Relaxed structures: RbCdInBr6

In RbCdInBr6, every In atom was replaced by Al, Ga or Y. Each began in the structure of RbCdInBr6, and the atoms and the lattice relaxed within its symmetry.

RbCdInBr6 (P312), relaxed in r2SCAN+D3(BJ)-ATM (our DFT code):
{"group": "P312", "cell": {"a": 7.05, "c": 7.502}, "sites": [["Br", "6l", 0.3728, 0.0089, 0.7097], ["Cd", "1d", "1/3", "2/3", 0.5], ["In", "1f", "2/3", "1/3", 0.5], ["Rb", "1a", 0, 0, 0]]}

RbCdAlBr6 (P312), relaxed in PBEsol (our DFT code):
{"group": "P312", "cell": {"a": 6.824, "c": 7.616}, "sites": [["Al", "1f", "2/3", "1/3", 0.5], ["Br", "6l", 0.3788, 0.0271, 0.6939], ["Cd", "1d", "1/3", "2/3", 0.5], ["Rb", "1a", 0, 0, 0]]}

RbCdAlBr6 (P312), relaxed in r2SCAN-L (VASP):
{"group": "P312", "cell": {"a": 6.881, "c": 7.511}, "sites": [["Al", "1f", "2/3", "1/3", 0.5], ["Br", "6l", 0.38, 0.0294, 0.6972], ["Cd", "1d", "1/3", "2/3", 0.5], ["Rb", "1a", 0, 0, 0]]}

RbCdGaBr6 (P312), relaxed in PBEsol (our DFT code):
{"group": "P312", "cell": {"a": 6.854, "c": 7.625}, "sites": [["Br", "6l", 0.3772, 0.0231, 0.6962], ["Cd", "1d", "1/3", "2/3", 0.5], ["Ga", "1f", "2/3", "1/3", 0.5], ["Rb", "1a", 0, 0, 0]]}

RbCdGaBr6 (P312), relaxed in r2SCAN-L (VASP):
{"group": "P312", "cell": {"a": 6.92, "c": 7.566}, "sites": [["Br", "6l", 0.3775, 0.0246, 0.699], ["Cd", "1d", "1/3", "2/3", 0.5], ["Ga", "1f", "2/3", "1/3", 0.5], ["Rb", "1a", 0, 0, 0]]}

RbCdYBr6 (P312), relaxed in PBEsol (our DFT code):
{"group": "P312", "cell": {"a": 7.152, "c": 7.54}, "sites": [["Br", "6l", 0.0016, 0.3729, 0.7136], ["Cd", "1d", "1/3", "2/3", 0.5], ["Rb", "1a", 0, 0, 0], ["Y", "1f", "2/3", "1/3", 0.5]]}

RbCdYBr6 (P312), relaxed in r2SCAN+D3(BJ)-ATM (our DFT code):
{"group": "P312", "cell": {"a": 7.222, "c": 7.341}, "sites": [["Br", "6l", 0.0017, 0.3749, 0.7208], ["Cd", "1d", "1/3", "2/3", 0.5], ["Rb", "1a", 0, 0, 0], ["Y", "1f", "2/3", "1/3", 0.5]]}

RbCdYBr6 (P312), relaxed in r2SCAN-L (VASP):
{"group": "P312", "cell": {"a": 7.229, "c": 7.388}, "sites": [["Br", "6l", 0.0001, 0.3736, 0.7199], ["Cd", "1d", "1/3", "2/3", 0.5], ["Rb", "1a", 0, 0, 0], ["Y", "1f", "2/3", "1/3", 0.5]]}

RbCdGaBr6 (P312), held on the lattice of RbCdInBr6, relaxed in r2SCAN (our DFT code):
{"group": "P312", "cell": {"a": 7.069, "c": 7.686}, "sites": [["Br", "6l", 0.3834, 0.0251, 0.6941], ["Cd", "1d", "1/3", "2/3", 0.5], ["Ga", "1f", "2/3", "1/3", 0.5], ["Rb", "1a", 0, 0, 0]]}

RbCdGaBr6 (P312), held on the lattice of RbCdInBr6, relaxed in PBEsol (our DFT code):
{"group": "P312", "cell": {"a": 7.014, "c": 7.625}, "sites": [["Br", "6l", 0.384, 0.0239, 0.6951], ["Cd", "1d", "1/3", "2/3", 0.5], ["Ga", "1f", "2/3", "1/3", 0.5], ["Rb", "1a", 0, 0, 0]]}

RbCdGaBr6 (P312), held on the lattice of RbCdInBr6, relaxed in r2SCAN-L (VASP):
{"group": "P312", "cell": {"a": 7.081, "c": 7.514}, "sites": [["Br", "6l", 0.3841, 0.0255, 0.6993], ["Cd", "1d", "1/3", "2/3", 0.5], ["Ga", "1f", "2/3", "1/3", 0.5], ["Rb", "1a", 0, 0, 0]]}
